Relaxed structures: Cu3V2O8

In Cu3V2O8, one O atom in 16 (site 1 of 4) was replaced by F or S. All runs used one cell of 26 atoms, in which the atoms and the lattice relaxed.

Cu3V2O8 (P21/c), spin-polarized, not the ground state, relaxed in r2SCAN+rVV10:
{"group": "P2_1/c", "cell": {"a": 6.223, "b": 7.924, "c": 6.312, "beta": 111.02}, "sites": [["Cu", "2a", 0, 0, 0], ["Cu", "4e", 0.2649, 0.2438, 0.3947], ["O", "4e", 0.0189, 0.7389, 0.539], ["O", "4e", 0.2338, 0.0093, 0.8612], ["O", "4e", 0.2466, 0.0033, 0.4231], ["O", "4e", 0.4956, 0.2274, 0.2632], ["V", "4e", 0.2529, 0.6175, 0.143]]}

Cu3V2O8 (P21/c), spin-polarized, not the ground state, relaxed in HSEsol:
{"group": "P2_1/c", "cell": {"a": 6.166, "b": 7.886, "c": 6.43, "beta": 110.46}, "sites": [["Cu", "2a", 0, 0, 0], ["Cu", "4e", 0.2637, 0.2437, 0.3947], ["O", "4e", 0.0252, 0.7373, 0.5483], ["O", "4e", 0.2293, 0.01, 0.8565], ["O", "4e", 0.2483, 0.0037, 0.4364], ["O", "4e", 0.4939, 0.2215, 0.2625], ["V", "4e", 0.2535, 0.6166, 0.1471]]}

Cu3V2O8 (P21/c), spin-polarized, not the ground state, relaxed in HSE06:
{"group": "P2_1/c", "cell": {"a": 6.206, "b": 7.931, "c": 6.669, "beta": 109.44}, "sites": [["Cu", "2a", 0, 0, 0], ["Cu", "4e", 0.2621, 0.2432, 0.3939], ["O", "4e", 0.0316, 0.736, 0.5578], ["O", "4e", 0.2263, 0.01, 0.8539], ["O", "4e", 0.2511, 0.0045, 0.449], ["O", "4e", 0.4924, 0.2177, 0.2632], ["V", "4e", 0.2552, 0.616, 0.1513]]}

F substituting for O (site 1 of 4) in Cu3V2O8 (P21/c), 1 in 16, spin-polarized, not the ground state, relaxed in r2SCAN:
26
Lattice="-6.2786 -0.0126 -0.0582 2.2919 -0.0722 -6.0683 -0.0145 -7.997 -0.0953" pbc="T T T"
F -3.802 -6.218 -5.855
Cu 0.075 -6.095 -5.768
O 0.65 -4.239 -5.766
O 0.495 -7.975 -5.393
V -2.713 -4.918 -5.15
O -1.401 -5.756 -4.537
O -1.51 -1.786 -4.508
V -0.12 -0.956 -3.981
O -3.361 -3.901 -3.923
Cu -3.244 -1.935 -3.695
O -3.456 -8.035 -3.568
O 1.084 -2.12 -3.408
Cu 1.117 -4.004 -3.118
O -0.539 -7.976 -2.773
O -5.055 -5.897 -2.824
Cu -0.721 -6.082 -2.505
V -3.884 -7.092 -2.26
O -0.608 -4.118 -2.251
O -2.467 -6.283 -1.678
O -2.643 -2.265 -1.485
V -1.263 -3.129 -0.961
O -4.539 -0.108 -0.913
Cu -4.37 -2.062 -0.679
O -4.494 -3.96 -0.376
O -0.052 -1.994 -0.374
Cu -0.069 -0.108 -0.091

F substituting for O (site 1 of 4) in Cu3V2O8 (P21/c), 1 in 16, spin-polarized, not the ground state, relaxed in PBEsol:
26
Lattice="-6.2406 -0.0199 -0.0634 2.2737 -0.0774 -6.1532 -0.0237 -7.9697 -0.1074" pbc="T T T"
F -3.749 -6.227 -5.874
Cu 0.004 -6.087 -5.92
O 0.643 -4.263 -5.917
O 0.475 -7.938 -5.502
V -2.693 -4.909 -5.198
O -1.342 -5.711 -4.587
O -1.531 -1.763 -4.588
V -0.122 -0.949 -4.069
O -3.346 -3.893 -3.968
Cu -3.23 -1.936 -3.734
O 1.062 -2.131 -3.504
O -3.438 -0.059 -3.481
Cu 1.114 -3.989 -3.153
O -0.529 -7.939 -2.87
O -5.014 -5.868 -2.823
Cu -0.717 -6.067 -2.566
V -3.871 -7.087 -2.274
O -0.608 -4.106 -2.313
O -2.429 -6.291 -1.702
O -2.662 -2.278 -1.53
V -1.263 -3.127 -1.011
O -4.528 -0.127 -0.916
Cu -4.352 -2.065 -0.673
O -0.074 -1.976 -0.419
O -4.484 -3.935 -0.346
Cu -0.078 -0.106 -0.084

F substituting for O (site 1 of 4) in Cu3V2O8 (P21/c), 1 in 16, spin-polarized, not the ground state, relaxed in r2SCAN+rVV10:
26
Lattice="-6.2846 -0.0104 -0.0522 2.2981 -0.0626 -5.8823 -0.0118 -7.992 -0.0789" pbc="T T T"
F -3.846 -6.175 -5.744
Cu 0.13 -6.075 -5.52
O 0.641 -4.206 -5.494
O 0.498 -7.966 -5.21
V -2.721 -4.909 -5.02
O -1.444 -5.8 -4.415
O -1.485 -1.812 -4.361
O -3.341 -3.894 -3.781
V -0.115 -0.958 -3.823
Cu -3.235 -1.932 -3.579
O -3.438 -8.018 -3.512
O 1.104 -2.101 -3.246
Cu 1.118 -4 -3.033
O -5.08 -5.906 -2.792
O -0.556 -7.979 -2.593
Cu -0.732 -6.072 -2.415
V -3.885 -7.073 -2.207
O -0.616 -4.111 -2.176
O -2.493 -6.235 -1.626
O -2.619 -2.224 -1.422
V -1.264 -3.119 -0.891
O -4.528 -0.096 -0.874
Cu -4.363 -2.051 -0.653
O -4.477 -3.964 -0.427
O -0.032 -2.012 -0.301
Cu -0.069 -0.111 -0.108

F substituting for O (site 1 of 4) in Cu3V2O8 (P21/c), 1 in 16, spin-polarized, not the ground state, relaxed in HSEsol:
26
Lattice="-6.2099 -0.0046 -0.0565 2.2684 -0.0571 -6.0689 -0.0044 -7.9656 -0.0721" pbc="T T T"
F -3.746 -6.194 -5.856
Cu -0.06 -6.095 -5.827
O 0.712 -4.159 -5.769
O 0.549 -0.052 -5.277
V -2.711 -4.868 -5.145
O -1.432 -5.665 -4.518
O -1.484 -1.755 -4.48
V -0.094 -0.948 -3.974
O -3.337 -3.854 -3.924
Cu -3.209 -1.92 -3.69
O -3.43 -0.036 -3.465
O 1.076 -2.11 -3.363
Cu 1.106 -3.985 -3.099
O -0.496 -7.911 -2.785
O -4.977 -5.855 -2.783
Cu -0.701 -6.041 -2.503
V -3.846 -7.063 -2.248
O -0.59 -4.112 -2.215
O -2.446 -6.278 -1.725
O -2.586 -2.262 -1.439
V -1.211 -3.106 -0.936
O -4.492 -0.101 -0.914
Cu -4.303 -2.044 -0.673
O -4.454 -3.926 -0.343
O -0.013 -1.944 -0.349
Cu -0.04 -0.089 -0.07

F substituting for O (site 1 of 4) in Cu3V2O8 (P21/c), 1 in 16, spin-polarized, not the ground state, relaxed in HSE06:
26
Lattice="-6.2548 -0.0107 -0.0861 2.2588 -0.0552 -6.3577 -0.0126 -8.0015 -0.0768" pbc="T T T"
Cu -0.109 -6.139 -6.157
O 0.687 -4.177 -6.158
F -3.752 -6.246 -6.035
O 0.541 -0.069 -5.519
V -2.72 -4.887 -5.371
O -1.406 -5.636 -4.739
O -1.529 -1.74 -4.694
O -3.401 -3.882 -4.159
V -0.119 -0.951 -4.2
Cu -3.265 -1.925 -3.898
O 1.049 -2.127 -3.576
O -3.476 -0.042 -3.554
Cu 1.096 -4.002 -3.231
O -0.516 -7.931 -3.028
O -5.012 -5.876 -2.868
Cu -0.726 -6.067 -2.639
V -3.89 -7.103 -2.34
O -0.606 -4.128 -2.325
O -2.471 -6.342 -1.8
O -2.63 -2.294 -1.525
V -1.234 -3.122 -1.028
O -4.553 -0.101 -0.995
Cu -4.355 -2.068 -0.752
O -0.033 -1.944 -0.441
O -4.496 -3.945 -0.3
Cu -0.043 -0.094 -0.056

S substituting for O (site 1 of 4) in Cu3V2O8 (P21/c), 1 in 16, spin-polarized, not the ground state, relaxed in r2SCAN:
26
Lattice="-6.2774 -0.0162 -0.0493 2.2973 -0.1047 -6.0438 -0.0171 -8.2051 -0.1384" pbc="T T T"
O 0.558 -4.277 -5.713
O 0.455 -8.248 -5.364
Cu 0.317 -6.215 -5.441
V -2.576 -4.973 -5.1
O -1.321 -5.949 -4.491
O -1.529 -1.886 -4.467
O -3.356 -4.021 -3.896
V -0.129 -1.061 -3.934
Cu -3.259 -2.021 -3.691
O -3.483 -0.096 -3.507
O 1.106 -2.232 -3.363
Cu 1.103 -4.137 -3.121
O -5.141 -6.096 -2.988
O -0.535 -0.091 -2.655
Cu -0.768 -6.291 -2.465
V -3.946 -7.324 -2.371
O -0.609 -4.106 -2.225
O -2.574 -6.477 -1.841
O -2.616 -2.264 -1.5
O -4.522 -0.201 -0.982
V -1.269 -3.164 -0.941
Cu -4.346 -2.114 -0.708
O -4.366 -3.978 -0.35
O -0.024 -2.075 -0.303
S -6.224 -6.263 -0.206
Cu -0.049 -0.196 -0.065

S substituting for O (site 1 of 4) in Cu3V2O8 (P21/c), 1 in 16, spin-polarized, not the ground state, relaxed in PBEsol (doubtful):
26
Lattice="-6.2745 -0.0126 -0.0562 2.2892 -0.0879 -5.9837 -0.0128 -8.1651 -0.1133" pbc="T T T"
O 0.576 -4.292 -5.644
Cu 0.301 -6.182 -5.398
O 0.474 -8.169 -5.333
V -2.586 -4.955 -5.041
O -1.331 -5.953 -4.436
O -1.519 -1.856 -4.428
V -0.111 -1.035 -3.905
O -3.345 -3.984 -3.843
Cu -3.243 -1.991 -3.637
O -3.497 -0.092 -3.466
O 1.11 -2.205 -3.338
Cu 1.126 -4.095 -3.078
O -5.116 -6.031 -2.955
O -0.513 -0.055 -2.635
Cu -0.804 -6.222 -2.448
V -3.976 -7.266 -2.308
O -0.59 -4.079 -2.209
O -2.617 -6.422 -1.772
O -2.606 -2.251 -1.471
V -1.257 -3.149 -0.921
O -4.561 -0.191 -0.91
Cu -4.327 -2.112 -0.676
O -4.385 -3.98 -0.361
O -0.016 -2.061 -0.277
S 0.015 -6.228 -0.219
Cu -0.042 -0.191 -0.024

S substituting for O (site 1 of 4) in Cu3V2O8 (P21/c), 1 in 16, spin-polarized, not the ground state, relaxed in r2SCAN+rVV10:
26
Lattice="-6.2813 -0.0159 -0.0153 2.3301 -0.1083 -5.8643 -0.016 -8.222 -0.1385" pbc="T T T"
O 0.579 -4.288 -5.481
Cu 0.326 -6.243 -5.291
O 0.468 -8.274 -5.219
V -2.543 -4.989 -4.952
O -1.312 -6.002 -4.334
O -1.494 -1.931 -4.338
O -3.32 -4.046 -3.753
V -0.103 -1.089 -3.8
Cu -3.223 -2.028 -3.566
O -3.448 -0.084 -3.42
O 1.159 -2.233 -3.225
Cu 1.125 -4.145 -3.042
O -5.138 -6.111 -2.903
O -0.534 -0.144 -2.518
Cu -0.769 -6.291 -2.394
V -3.934 -7.332 -2.287
O -0.601 -4.051 -2.171
O -2.578 -6.466 -1.743
O -2.607 -2.236 -1.434
V -1.269 -3.151 -0.878
O -4.513 -0.189 -0.903
Cu -4.348 -2.114 -0.666
O -4.365 -4.004 -0.394
S -6.254 -6.274 -0.201
O -0.01 -2.082 -0.226
Cu -0.058 -0.193 -0.075

S substituting for O (site 1 of 4) in Cu3V2O8 (P21/c), 1 in 16, spin-polarized, not the ground state, relaxed in HSEsol:
26
Lattice="-6.2277 -0.0134 -0.0848 2.246 -0.0827 -6.1715 -0.0146 -8.0799 -0.1129" pbc="T T T"
S -3.88 -6.244 -6.325
O 0.514 -4.188 -5.909
Cu 0.292 -6.104 -5.559
O 0.447 -8.115 -5.427
V -2.579 -4.86 -5.195
O -1.332 -5.809 -4.628
O -1.534 -1.802 -4.537
O -3.362 -3.924 -3.998
V -0.151 -1.003 -4.021
Cu -3.268 -1.969 -3.773
O -3.477 -0.076 -3.549
O 1.039 -2.182 -3.443
Cu 1.077 -4.071 -3.16
O -5.082 -5.989 -3.017
O -0.56 -8.088 -2.89
Cu -0.767 -6.179 -2.505
V -3.928 -7.198 -2.402
O -0.627 -4.145 -2.254
O -2.568 -6.392 -1.865
O -2.591 -2.268 -1.553
O -4.518 -0.202 -1.063
V -1.265 -3.15 -0.998
Cu -4.316 -2.076 -0.77
O -0.041 -2.059 -0.388
O -4.323 -3.893 -0.286
Cu -0.042 -0.207 -0.058

S substituting for O (site 1 of 4) in Cu3V2O8 (P21/c), 1 in 16, spin-polarized, not the ground state, relaxed in HSE06:
26
Lattice="-6.2755 -0.0194 -0.1385 2.2143 -0.098 -6.5052 -0.0235 -8.1048 -0.1443" pbc="T T T"
S -3.929 -6.281 -6.697
O 0.458 -4.223 -6.356
Cu 0.268 -6.13 -5.877
O 0.42 -8.157 -5.719
V -2.647 -4.892 -5.493
O -1.365 -5.803 -4.926
O -1.562 -1.802 -4.728
O -3.435 -3.962 -4.282
V -0.172 -1.003 -4.246
Cu -3.324 -1.983 -4.011
O 1.016 -2.2 -3.663
O -3.534 -0.085 -3.711
Cu 1.06 -4.091 -3.319
O -0.574 -8.095 -3.151
O -5.129 -6.012 -3.174
Cu -0.789 -6.207 -2.669
V -3.976 -7.238 -2.581
O -0.648 -4.188 -2.378
O -2.605 -6.447 -2.042
O -2.654 -2.329 -1.688
O -4.584 -0.218 -1.205
V -1.303 -3.179 -1.121
Cu -4.395 -2.105 -0.921
O -0.088 -2.058 -0.522
O -4.375 -3.865 -0.224
Cu -0.054 -0.211 -0.077
